Crystal record: Sc3Pd2Ni (P-3m1)

The starting structure is a calculated one from the Alexandria database (agm005716325).

Our DFT code relaxed the cell in r2SCAN, with our DFT code's soft PAW datasets, plane waves to 500 eV, Gaussian smearing of 0.1 eV. That geometry also served for the hybrid HSE06 (our DFT code). A copy was also relaxed with PBEsol (our DFT code) and the machine-learned potential SevenNet-0.

Computing times, on virtual CPUs of a shared AMD EPYC server
Method | k-points | One run
r2SCAN (our DFT code) | 9×9×3 | 56 s on 1 CPU
r2SCAN (VASP) | 9×9×3 | not given
PBEsol (our DFT code) | 9×9×3 | 38 s on 1 CPU
r2SCAN+rVV10 (our DFT code) | 9×9×3 | 33 s on 1 CPU
HSE06 (our DFT code) | 9×9×3 | 42 s on 12 CPUs
SevenNet-0 | n/a | under 1 s on 1 CPU
One run is the wall time to compute the 12-atom cell from scratch, at fixed geometry with those k-points, plus any analysis of its bands, orbitals and charges, which differs between methods.

The properties listed below are for a state with no moment on Ni. HSE06 tends to make a metal's bands too wide and its moments too large, so a GGA is often nearer to measurement. The density of states is a broadened average over interpolated bands, and can be 20% or more from the value at the Fermi level itself.

Property | r2SCAN | HSE06 | PBEsol | SevenNet-0
Formation energy (eV/atom) | −0.769 | n/a | −0.750 | −0.782
Volume per atom (Å³) | 17.17 | n/a | 16.75 | 17.47
Bulk modulus (GPa) | n/a | n/a | 123 | 115
Density of states within 0.4 eV of E_F (states/eV per atom) | 0.66 | 0.53 | 0.72 | n/a
Shear modulus (GPa) | n/a | n/a | 44 | 14
Debye temperature from elasticity (K) | n/a | n/a | 336 | 194
Highest phonon at Γ (cm⁻¹) | n/a | n/a | 253 | 187

It has no band gap in r2SCAN. It has none in HSE06 either.

At 0 K, PBEsol finds no imaginary vibration at the zone centre.

The crystal is trigonal (P-3m1). Its primitive cell in extended XYZ format, in Å:
12
Lattice="4.5968 0 0 -2.2984 3.981 0 0 0 11.2586" pbc="T T T"
Sc 0 0 2.751
Sc 0 0 8.508
Sc 0 2.654 0.927
Sc 2.298 1.327 10.332
Sc 0 2.654 6.627
Sc 2.298 1.327 4.631
Ni 0 2.654 9.385
Ni 2.298 1.327 1.874
Pd 0 0 0
Pd 0 0 5.629
Pd 0 2.654 3.73
Pd 2.298 1.327 7.529